Relaxed structures: V5Al4

Biaxial strain was applied to V5Al4 in the (110) plane. Positive strain is tensile. The atoms and the rest of the lattice relaxed, so that the only stress is the imposed one.

V5Al4 (I4/mmm), relaxed in PBEsol (GPAW):
{"group": "I4/mmm", "cell": {"a": 8.674, "c": 3.351}, "sites": [["Al", "8i", 0, 0.3209, 0], ["V", "2a", 0, 0, 0], ["V", "8h", 0.1713, 0.1713, 0.5]]}

V5Al4 (I4/mmm), -1% biaxial strain in the (110) plane, relaxed in r2SCAN (VASP):
{"group": "Fmmm", "cell": {"a": 3.342, "b": 12.141, "c": 12.356}, "sites": [["Al", "16m", 0, 0.1614, 0.161], ["V", "4a", 0, 0, 0], ["V", "8h", 0, 0.1709, 0.5], ["V", "8i", 0, 0, 0.3282]]}

V5Al4 (I4/mmm), -1% biaxial strain in the (110) plane, relaxed in PBEsol (GPAW):
{"group": "Fmmm", "cell": {"a": 3.318, "b": 12.144, "c": 12.358}, "sites": [["Al", "16m", 0, 0.1609, 0.1604], ["V", "4a", 0, 0, 0], ["V", "8h", 0, 0.1708, 0.5], ["V", "8i", 0, 0, 0.3283]]}

V5Al4 (I4/mmm), -0.5% biaxial strain in the (110) plane, relaxed in r2SCAN (VASP):
{"group": "Fmmm", "cell": {"a": 3.359, "b": 12.202, "c": 12.311}, "sites": [["Al", "16m", 0, 0.1613, 0.161], ["V", "4a", 0, 0, 0], ["V", "8h", 0, 0.1711, 0.5], ["V", "8i", 0, 0, 0.3284]]}

V5Al4 (I4/mmm), -0.5% biaxial strain in the (110) plane, relaxed in PBEsol (GPAW):
{"group": "Fmmm", "cell": {"a": 3.335, "b": 12.205, "c": 12.313}, "sites": [["Al", "16m", 0, 0.1607, 0.1604], ["V", "4a", 0, 0, 0], ["V", "8h", 0, 0.1711, 0.5], ["V", "8i", 0, 0, 0.3285]]}

V5Al4 (I4/mmm), +0.5% biaxial strain in the (110) plane, relaxed in r2SCAN (VASP):
{"group": "Fmmm", "cell": {"a": 3.393, "b": 12.214, "c": 12.325}, "sites": [["Al", "16m", 0, 0.1611, 0.1608], ["V", "4a", 0, 0, 0], ["V", "8h", 0, 0.1711, 0.5], ["V", "8i", 0, 0, 0.3284]]}

V5Al4 (I4/mmm), +0.5% biaxial strain in the (110) plane, relaxed in PBEsol (GPAW):
{"group": "Fmmm", "cell": {"a": 3.368, "b": 12.218, "c": 12.328}, "sites": [["Al", "16m", 0, 0.1604, 0.1602], ["V", "4a", 0, 0, 0], ["V", "8h", 0, 0.1711, 0.5], ["V", "8i", 0, 0, 0.3285]]}

V5Al4 (I4/mmm), +1% biaxial strain in the (110) plane, relaxed in r2SCAN (VASP):
{"group": "Fmmm", "cell": {"a": 3.41, "b": 12.162, "c": 12.386}, "sites": [["Al", "16m", 0, 0.1611, 0.1606], ["V", "4a", 0, 0, 0], ["V", "8h", 0, 0.1709, 0.5], ["V", "8i", 0, 0, 0.3282]]}

V5Al4 (I4/mmm), +1% biaxial strain in the (110) plane, relaxed in PBEsol (GPAW):
{"group": "Fmmm", "cell": {"a": 3.385, "b": 12.168, "c": 12.389}, "sites": [["Al", "16m", 0, 0.1605, 0.16], ["V", "4a", 0, 0, 0], ["V", "8h", 0, 0.1708, 0.5], ["V", "8i", 0, 0, 0.3282]]}

V5Al4 (I4/mmm), +1% biaxial strain in the (110) plane, other dimensions held, relaxed in r2SCAN (VASP):
{"group": "Fmmm", "cell": {"a": 3.41, "b": 12.263, "c": 12.386}, "sites": [["Al", "16m", 0, 0.1608, 0.1605], ["V", "4a", 0, 0, 0], ["V", "8h", 0, 0.1712, 0.5], ["V", "8i", 0, 0, 0.3283]]}

V5Al4 (I4/mmm), +1% biaxial strain in the (110) plane, other dimensions held, relaxed in PBEsol (GPAW):
{"group": "Fmmm", "cell": {"a": 3.385, "b": 12.267, "c": 12.389}, "sites": [["Al", "16m", 0, 0.1602, 0.1599], ["V", "4a", 0, 0, 0], ["V", "8h", 0, 0.1711, 0.5], ["V", "8i", 0, 0, 0.3283]]}
